Trigonal Ta3Nb4N7 from first principles

The starting structure is that of NbN (P-6m2), with 3/7 of the Nb replaced by Ta in one ordered arrangement.

How was it computed?
r2SCAN: meta-GGA DFT (our DFT code), gave the structure
PBEsol: plane-wave DFT (our DFT code), relaxed for itself
MACE-MPA-0: machine-learned potential, relaxed for itself
LDA: plane-wave DFT (GPAW), relaxed for itself

Computing times, on virtual CPUs of a shared AMD EPYC server
Method | k-points | One run
r2SCAN (our DFT code) | 10×10×1 | 37 s on 1 CPU
r2SCAN (VASP) | 10×10×1 | not given
PBEsol (our DFT code) | 10×10×1 | 23 s on 1 CPU
LDA (GPAW) | 10×10×1 | not given
r2SCAN+SOC (our DFT code) | 10×10×1 | 74 s on 1 CPU
HSE06 (our DFT code) | 4×4×1 | 49 s on 1 CPU
HSE06 (VASP) | 4×4×1 | not given
MACE-MPA-0 | n/a | under 1 s on 1 CPU
One run is the wall time to compute the 14-atom cell from scratch, at fixed geometry with those k-points, plus any analysis of its bands, orbitals and charges, which differs between methods. Semilocal runs correct the energies, forces and stresses of HSE06 (our DFT code) and HSE06 (VASP) for a coarse k-mesh, and a single run's time leaves them out.

Where are the atoms?
data_Ta3Nb4N7
_symmetry_space_group_name_H-M 'P3m1'
_symmetry_Int_Tables_number 156
_cell_length_a 2.946
_cell_length_b 2.946
_cell_length_c 20.161
_cell_angle_alpha 90
_cell_angle_beta 90
_cell_angle_gamma 120
loop_
_atom_site_label
_atom_site_fract_x
_atom_site_fract_y
_atom_site_fract_z
N1 0 0 0.9994
N2 0 0 0.1429
N3 0 0 0.2857
N4 0 0 0.4292
N5 0 0 0.5714
N6 0 0 0.7136
N7 0 0 0.8578
Nb1 0.3333 0.6667 0.0715
Nb2 0.3333 0.6667 0.2143
Nb3 0.3333 0.6667 0.3571
Nb4 0.3333 0.6667 0.7857
Ta1 0.3333 0.6667 0.4999
Ta2 0.3333 0.6667 0.6429
Ta3 0.3333 0.6667 0.9286

Ta has 6 N at 2.22 to 2.23 Å; Nb has 6 N at 2.23 to 2.24 Å.

What does the calculation predict?
Formation energy (eV/atom): r2SCAN gives −1.335, PBEsol gives −1.333, MACE-MPA-0 gives −1.093, LDA gives −1.582
Bulk modulus (GPa): PBEsol gives 348, MACE-MPA-0 gives 404
Shear modulus (GPa): PBEsol gives 240, MACE-MPA-0 gives 173

What is known of its stability?
At 0 K, PBEsol finds no imaginary vibration at the zone centre.